Relaxed structures: CrPdP

Films of CrPdP with (10-10) faces were cut to different thicknesses. Each has the bulk's composition, and bare surfaces. The in-plane lattice was held at the bulk's, and all atoms relaxed.

CrPdP (P-62m), spin-polarized, relaxed in PBEsol:
{"group": "P-62m", "cell": {"a": 6.308, "c": 3.543}, "sites": [["Cr", "3f", 0, 0.3949, 0], ["P", "1a", 0, 0, 0], ["P", "2d", "1/3", "2/3", 0.5], ["Pd", "3g", 0, 0.7328, 0.5]]}

CrPdP (P-62m), spin-polarized, relaxed in r2SCAN:
{"group": "P-62m", "cell": {"a": 6.408, "c": 3.592}, "sites": [["Cr", "3f", 0, 0.3949, 0], ["P", "1a", 0, 0, 0], ["P", "2d", "1/3", "2/3", 0.5], ["Pd", "3g", 0, 0.7326, 0.5]]}

The (10-10) surface of CrPdP (P-62m), 5.5 Å film, spin-polarized, relaxed in PBEsol:
9
Lattice="6.3081 0 0 0 3.5426 0 0 0 17.3151" pbc="T T F"
Cr 4.688 0 6.66
P 6.271 1.771 6.895
Pd 2.292 1.771 7.15
Cr 0.597 0 8.658
P 2.966 0 8.658
Pd 4.631 1.771 8.658
Pd 2.292 1.771 10.165
P 6.271 1.771 10.421
Cr 4.688 0 10.655

The (10-10) surface of CrPdP (P-62m), 5.5 Å film, spin-polarized, relaxed in r2SCAN:
9
Lattice="6.4083 0 0 0 3.5925 0 0 0 17.3151" pbc="T T F"
Cr 4.773 0 6.605
P 6.374 1.796 6.874
Pd 2.33 1.796 7.158
Cr 0.599 0 8.658
P 3.01 0 8.658
Pd 4.683 1.796 8.658
Pd 2.33 1.796 10.157
P 6.374 1.796 10.441
Cr 4.773 0 10.71

The (10-10) surface of CrPdP (P-62m), 10.9 Å film, spin-polarized, relaxed in PBEsol:
18
Lattice="6.3081 0 0 0 3.5426 0 0 0 22.7782" pbc="T T F"
Cr 4.725 0 6.675
P 6.304 1.771 6.898
Pd 2.347 1.771 7.126
P 3.07 0 8.536
Cr 0.644 0 8.576
Pd 4.756 1.771 8.755
Pd 2.259 1.771 10.088
P 6.274 1.771 10.503
Cr 4.316 0 10.857
Cr 1.162 0 11.921
P 3.12 1.771 12.275
Pd 5.413 1.771 12.69
Pd 1.602 1.771 14.024
Cr 3.798 0 14.202
P 6.224 0 14.242
Pd 5.501 1.771 15.652
P 3.15 1.771 15.88
Cr 1.571 0 16.103

The (10-10) surface of CrPdP (P-62m), 10.9 Å film, spin-polarized, relaxed in r2SCAN:
18
Lattice="6.4083 0 0 0 3.5925 0 0 0 22.7782" pbc="T T F"
Cr 4.803 0 6.571
P 6.397 1.796 6.809
Pd 2.368 1.796 7.134
Cr 0.64 0 8.536
P 3.145 0 8.494
Pd 4.831 1.796 8.706
Pd 2.296 1.796 10.079
P 6.372 1.796 10.484
Cr 4.393 0 10.846
Cr 1.189 0 11.932
P 3.168 1.796 12.294
Pd 5.5 1.796 12.7
Pd 1.627 1.796 14.072
Cr 3.844 0 14.242
P 6.349 0 14.285
Pd 5.573 1.796 15.644
P 3.193 1.796 15.969
Cr 1.599 0 16.207

The (10-10) surface of CrPdP (P-62m), 16.4 Å film, spin-polarized, relaxed in PBEsol:
27
Lattice="6.3081 0 0 0 3.5426 0 0 0 28.2413" pbc="T T F"
Cr 4.749 0 6.678
P 0.019 1.771 6.901
Pd 2.367 1.771 7.134
P 3.087 0 8.545
Cr 0.664 0 8.589
Pd 4.771 1.771 8.748
Pd 2.279 1.771 10.101
P 6.293 1.771 10.495
Cr 4.343 0 10.84
Cr 1.197 0 11.95
P 3.113 1.771 12.295
Pd 5.426 1.771 12.668
Cr 3.774 0 14.121
P 6.272 0 14.121
Pd 1.651 1.771 14.121
Pd 5.426 1.771 15.574
P 3.113 1.771 15.947
Cr 1.197 0 16.291
Cr 4.343 0 17.401
P 6.293 1.771 17.746
Pd 2.279 1.771 18.14
Pd 4.771 1.771 19.494
Cr 0.664 0 19.653
P 3.087 0 19.696
Pd 2.367 1.771 21.107
P 0.019 1.771 21.34
Cr 4.749 0 21.564

The (10-10) surface of CrPdP (P-62m), 16.4 Å film, spin-polarized, relaxed in r2SCAN:
27
Lattice="6.4083 0 0 0 3.5925 0 0 0 28.2413" pbc="T T F"
Cr 4.826 0 6.524
P 0.014 1.796 6.771
Pd 2.391 1.796 7.092
Cr 0.66 0 8.502
P 3.156 0 8.456
Pd 4.838 1.796 8.652
Pd 2.315 1.796 10.049
P 6.389 1.796 10.429
Cr 4.425 0 10.786
Cr 1.218 0 11.918
P 3.166 1.796 12.268
Pd 5.515 1.796 12.642
Cr 3.836 0 14.121
P 6.376 0 14.121
Pd 1.68 1.796 14.121
Pd 5.515 1.796 15.599
P 3.166 1.796 15.973
Cr 1.218 0 16.323
Cr 4.425 0 17.455
P 6.389 1.796 17.812
Pd 2.315 1.796 18.192
Pd 4.838 1.796 19.589
Cr 0.66 0 19.739
P 3.156 0 19.785
Pd 2.391 1.796 21.149
P 0.014 1.796 21.471
Cr 4.826 0 21.717

The (10-10) surface of CrPdP (P-62m), 21.9 Å film, spin-polarized, relaxed in PBEsol:
36
Lattice="6.3081 0 0 0 3.5426 0 0 0 33.7043" pbc="T T F"
Cr 4.757 0 6.676
P 0.026 1.771 6.9
Pd 2.375 1.771 7.13
P 3.096 0 8.542
Cr 0.672 0 8.586
Pd 4.781 1.771 8.748
Pd 2.286 1.771 10.096
P 6.302 1.771 10.497
Cr 4.351 0 10.841
Cr 1.203 0 11.946
P 3.123 1.771 12.29
Pd 5.431 1.771 12.671
Cr 3.788 0 14.137
P 6.281 0 14.123
Pd 1.66 1.771 14.109
Pd 5.443 1.771 15.587
P 3.128 1.771 15.936
Cr 1.225 0 16.272
Cr 4.379 0 17.432
P 6.282 1.771 17.769
Pd 2.289 1.771 18.117
Cr 0.634 0 19.567
P 3.127 0 19.582
Pd 4.814 1.771 19.596
Pd 2.277 1.771 21.033
P 6.277 1.771 21.414
Cr 4.357 0 21.759
Cr 1.197 0 22.863
P 3.148 1.771 23.207
Pd 5.44 1.771 23.608
Pd 1.627 1.771 24.956
Cr 3.826 0 25.118
P 6.25 0 25.163
Pd 5.529 1.771 26.574
P 3.18 1.771 26.804
Cr 1.603 0 27.028

The (10-10) surface of CrPdP (P-62m), 21.9 Å film, spin-polarized, relaxed in r2SCAN:
36
Lattice="6.4083 0 0 0 3.5925 0 0 0 33.7043" pbc="T T F"
Cr 4.835 0 6.487
P 0.024 1.796 6.732
Pd 2.402 1.796 7.05
P 3.165 0 8.417
Cr 0.671 0 8.459
Pd 4.85 1.796 8.615
Pd 2.322 1.796 10.005
P 6.399 1.796 10.392
Cr 4.43 0 10.748
Cr 1.222 0 11.874
P 3.175 1.796 12.224
Pd 5.521 1.796 12.604
Cr 3.848 0 14.09
P 6.383 0 14.081
Pd 1.689 1.796 14.072
Pd 5.526 1.796 15.567
P 3.177 1.796 15.924
Cr 1.241 0 16.265
Cr 4.445 0 17.439
P 6.381 1.796 17.78
Pd 2.322 1.796 18.137
Cr 0.644 0 19.615
P 3.179 0 19.623
Pd 4.893 1.796 19.633
Pd 2.317 1.796 21.1
P 6.379 1.796 21.48
Cr 4.426 0 21.83
Cr 1.226 0 22.957
P 3.195 1.796 23.312
Pd 5.527 1.796 23.699
Pd 1.645 1.796 25.089
Cr 3.875 0 25.245
P 6.369 0 25.287
Pd 5.606 1.796 26.654
P 3.228 1.796 26.972
Cr 1.631 0 27.217
